Relaxed structures: CdSnPAs

A uniaxial stress strained CdSnPAs along [0001]. Positive strain is tensile. Indices refer to the conventional cell of the ordered crystal (R3m). The atoms and the rest of the lattice relaxed, so that the only stress is the imposed one.

CdSnPAs (R3m), -0.8% uniaxial strain along [0001], relaxed in PBEsol (VASP):
{"group": "R3m", "cell": {"a": 4.257, "c": 20.443}, "sites": [["As", "3a", 0, 0, 0.8716], ["Cd", "3a", 0, 0, 0.5044], ["P", "3a", 0, 0, 0.3777], ["Sn", "3a", 0, 0, 0.9964]]}

CdSnPAs (R3m), -1.6% uniaxial strain along [0001], relaxed in PBEsol (VASP):
{"group": "R3m", "cell": {"a": 4.266, "c": 20.278}, "sites": [["As", "3a", 0, 0, 0.8709], ["Cd", "3a", 0, 0, 0.5049], ["P", "3a", 0, 0, 0.3776], ["Sn", "3a", 0, 0, 0.9966]]}

CdSnPAs (R3m), -2.4% uniaxial strain along [0001], relaxed in PBEsol (VASP):
{"group": "R3m", "cell": {"a": 4.276, "c": 20.114}, "sites": [["As", "3a", 0, 0, 0.8703], ["Cd", "3a", 0, 0, 0.5055], ["P", "3a", 0, 0, 0.3774], ["Sn", "3a", 0, 0, 0.9968]]}

CdSnPAs (R3m), -2.4% uniaxial strain along [0001], other dimensions held, relaxed in PBEsol (VASP):
{"group": "R3m", "cell": {"a": 4.247, "c": 20.114}, "sites": [["As", "3a", 0, 0, 0.8706], ["Cd", "3a", 0, 0, 0.5051], ["P", "3a", 0, 0, 0.3776], ["Sn", "3a", 0, 0, 0.9967]]}
